Relaxed structures: NaBaHgBi

One point defect at a time was put into NaBaHgBi: Ba vacancy; Na-on-Ba antisite; Na-on-Hg antisite. The perfect cell has 32 atoms. Its lattice was held, and the atoms relaxed.

A neutral Ba vacancy in NaBaHgBi (F-43m), 32-atom cell, relaxed in r2SCAN:
{"group": "F-43m", "cell": {"a": 16.29}, "sites": [["Ba", "4c", 0.25, 0.25, 0.25], ["Ba", "24f", 0, 0, 0.2551], ["Bi", "16e", 0.1254, 0.1254, 0.3746], ["Bi", "16e", 0.1263, 0.1263, 0.8737], ["Hg", "16e", 0.123, 0.123, 0.123], ["Hg", "16e", 0.1629, 0.1629, 0.6629], ["Na", "4a", 0, 0, 0], ["Na", "4b", 0, 0, 0.5], ["Na", "24g", 0.0015, 0.25, 0.75]]}

A neutral Ba vacancy in NaBaHgBi (F-43m), 32-atom cell, relaxed in PBEsol:
{"group": "F-43m", "cell": {"a": 16.011}, "sites": [["Ba", "4c", 0.25, 0.25, 0.25], ["Ba", "24f", 0, 0, 0.2546], ["Bi", "16e", 0.1262, 0.1262, 0.3738], ["Bi", "16e", 0.1299, 0.1299, 0.8701], ["Hg", "16e", 0.1231, 0.1231, 0.1231], ["Hg", "16e", 0.1609, 0.1609, 0.6609], ["Na", "4a", 0, 0, 0], ["Na", "4b", 0, 0, 0.5], ["Na", "24g", 0.0008, 0.25, 0.25]]}

A neutral Na-on-Ba antisite in NaBaHgBi (F-43m), 32-atom cell, relaxed in r2SCAN:
{"group": "F-43m", "cell": {"a": 16.29}, "sites": [["Ba", "4c", 0.25, 0.25, 0.25], ["Ba", "24f", 0, 0, 0.253], ["Bi", "16e", 0.1262, 0.1262, 0.3738], ["Bi", "16e", 0.129, 0.129, 0.871], ["Hg", "16e", 0.1236, 0.1236, 0.1236], ["Hg", "16e", 0.1369, 0.1369, 0.6369], ["Na", "4a", 0, 0, 0], ["Na", "4b", 0, 0, 0.5], ["Na", "4d", 0.25, 0.25, 0.75], ["Na", "24g", 0.0037, 0.25, 0.75]]}

A neutral Na-on-Ba antisite in NaBaHgBi (F-43m), 32-atom cell, relaxed in PBEsol:
{"group": "F-43m", "cell": {"a": 16.011}, "sites": [["Ba", "4c", 0.25, 0.25, 0.25], ["Ba", "24f", 0, 0, 0.2524], ["Bi", "16e", 0.1263, 0.1263, 0.3737], ["Bi", "16e", 0.1294, 0.1294, 0.8706], ["Hg", "16e", 0.1243, 0.1243, 0.1243], ["Hg", "16e", 0.1358, 0.1358, 0.6358], ["Na", "4a", 0, 0, 0], ["Na", "4b", 0, 0, 0.5], ["Na", "4d", 0.25, 0.25, 0.75], ["Na", "24g", 0.0024, 0.25, 0.75]]}

A neutral Na-on-Hg antisite in NaBaHgBi (F-43m), 32-atom cell, spin-polarized, relaxed in r2SCAN:
{"group": "F-43m", "cell": {"a": 16.29}, "sites": [["Ba", "16e", 0.1208, 0.1208, 0.8792], ["Ba", "16e", 0.1263, 0.1263, 0.3737], ["Bi", "4a", 0, 0, 0], ["Bi", "4b", 0, 0, 0.5], ["Bi", "24g", 0.0055, 0.25, 0.75], ["Hg", "4c", 0.25, 0.25, 0.25], ["Hg", "24f", 0, 0, 0.2523], ["Na", "4d", 0.25, 0.25, 0.75], ["Na", "16e", 0.1224, 0.1224, 0.6224], ["Na", "16e", 0.1259, 0.1259, 0.1259]]}

A neutral Na-on-Hg antisite in NaBaHgBi (F-43m), 32-atom cell, spin-polarized, relaxed in PBEsol:
{"group": "F-43m", "cell": {"a": 16.011}, "sites": [["Ba", "16e", 0.1208, 0.1208, 0.8792], ["Ba", "16e", 0.1262, 0.1262, 0.3738], ["Bi", "4a", 0, 0, 0], ["Bi", "4b", 0, 0, 0.5], ["Bi", "24g", 0.0049, 0.25, 0.75], ["Hg", "4c", 0.25, 0.25, 0.25], ["Hg", "24f", 0, 0, 0.252], ["Na", "4d", 0.25, 0.25, 0.75], ["Na", "16e", 0.1222, 0.1222, 0.6222], ["Na", "16e", 0.1259, 0.1259, 0.1259]]}
